Relaxed structures: PbRu3O8

A uniaxial stress strained PbRu3O8 along [001]. Positive strain is tensile. Indices refer to the conventional cell of the ordered crystal (C2/m). On the tetragonal axes of the simpler crystal in which Ru and Pb aren't told apart, [001] is of the type <100>. The atoms and the rest of the lattice relaxed, so that the only stress is the imposed one.

PbRu3O8 (C2/m), relaxed in PBE (CP2K):
{"group": "C2/m", "cell": {"a": 9.193, "b": 6.555, "c": 4.733, "beta": 91.28}, "sites": [["O", "4i", 0.1493, 0, 0.6269], ["O", "4i", 0.1582, 0.5, 0.7068], ["O", "8j", 0.1047, 0.2845, 0.2027], ["Pb", "2a", 0, 0, 0], ["Ru", "2b", 0, 0.5, 0], ["Ru", "4f", 0.25, 0.25, 0.5]]}

PbRu3O8 (C2/m), -1% uniaxial strain along [001], relaxed in PBEsol (VASP):
{"group": "C2/m", "cell": {"a": 9.091, "b": 6.459, "c": 4.616, "beta": 90.99}, "sites": [["O", "4i", 0.1492, 0, 0.6304], ["O", "4i", 0.1585, 0.5, 0.7057], ["O", "8j", 0.104, 0.283, 0.2024], ["Pb", "2a", 0, 0, 0], ["Ru", "2b", 0, 0.5, 0], ["Ru", "4f", 0.25, 0.25, 0.5]]}

PbRu3O8 (C2/m), -1% uniaxial strain along [001], relaxed in PBE (CP2K):
{"group": "C2/m", "cell": {"a": 9.26, "b": 6.562, "c": 4.687, "beta": 91.3}, "sites": [["O", "4i", 0.1507, 0, 0.6288], ["O", "4i", 0.1591, 0.5, 0.7088], ["O", "8j", 0.1036, 0.2843, 0.2042], ["Pb", "2a", 0, 0, 0], ["Ru", "2b", 0, 0.5, 0], ["Ru", "4f", 0.25, 0.25, 0.5]]}

PbRu3O8 (C2/m), -2% uniaxial strain along [001], relaxed in PBEsol (VASP):
{"group": "C2/m", "cell": {"a": 9.16, "b": 6.466, "c": 4.569, "beta": 91.02}, "sites": [["O", "4i", 0.1507, 0, 0.6326], ["O", "4i", 0.1595, 0.5, 0.7079], ["O", "8j", 0.1029, 0.2828, 0.2039], ["Pb", "2a", 0, 0, 0], ["Ru", "2b", 0, 0.5, 0], ["Ru", "4f", 0.25, 0.25, 0.5]]}

PbRu3O8 (C2/m), -2% uniaxial strain along [001], relaxed in PBE (CP2K):
{"group": "C2/m", "cell": {"a": 9.328, "b": 6.569, "c": 4.639, "beta": 91.31}, "sites": [["O", "4i", 0.1522, 0, 0.6308], ["O", "4i", 0.16, 0.5, 0.7108], ["O", "8j", 0.1026, 0.2841, 0.2058], ["Pb", "2a", 0, 0, 0], ["Ru", "2b", 0, 0.5, 0], ["Ru", "4f", 0.25, 0.25, 0.5]]}

PbRu3O8 (C2/m), -3% uniaxial strain along [001], relaxed in PBEsol (VASP):
{"group": "C2/m", "cell": {"a": 9.23, "b": 6.473, "c": 4.522, "beta": 91.04}, "sites": [["O", "4i", 0.1523, 0, 0.635], ["O", "4i", 0.1605, 0.5, 0.7102], ["O", "8j", 0.1018, 0.2825, 0.2057], ["Pb", "2a", 0, 0, 0], ["Ru", "2b", 0, 0.5, 0], ["Ru", "4f", 0.25, 0.25, 0.5]]}

PbRu3O8 (C2/m), -3% uniaxial strain along [001], relaxed in PBE (CP2K):
{"group": "C2/m", "cell": {"a": 9.395, "b": 6.576, "c": 4.592, "beta": 91.32}, "sites": [["O", "4i", 0.1536, 0, 0.6329], ["O", "4i", 0.1609, 0.5, 0.7132], ["O", "8j", 0.1015, 0.2839, 0.2075], ["Pb", "2a", 0, 0, 0], ["Ru", "2b", 0, 0.5, 0], ["Ru", "4f", 0.25, 0.25, 0.5]]}

PbRu3O8 (C2/m), -3% uniaxial strain along [001], other dimensions held, relaxed in PBEsol (VASP):
{"group": "C2/m", "cell": {"a": 9.018, "b": 6.452, "c": 4.522, "beta": 90.94}, "sites": [["O", "4i", 0.1482, 0, 0.6307], ["O", "4i", 0.1587, 0.5, 0.7047], ["O", "8j", 0.1037, 0.2813, 0.1998], ["Pb", "2a", 0, 0, 0], ["Ru", "2b", 0, 0.5, 0], ["Ru", "4f", 0.25, 0.25, 0.5]]}

PbRu3O8 (C2/m), -3% uniaxial strain along [001], other dimensions held, relaxed in PBE (CP2K):
{"group": "C2/m", "cell": {"a": 9.189, "b": 6.555, "c": 4.592, "beta": 91.33}, "sites": [["O", "4i", 0.1501, 0, 0.6302], ["O", "4i", 0.1597, 0.5, 0.7088], ["O", "8j", 0.1028, 0.2826, 0.2028], ["Pb", "2a", 0, 0, 0], ["Ru", "2b", 0, 0.5, 0], ["Ru", "4f", 0.25, 0.25, 0.5]]}
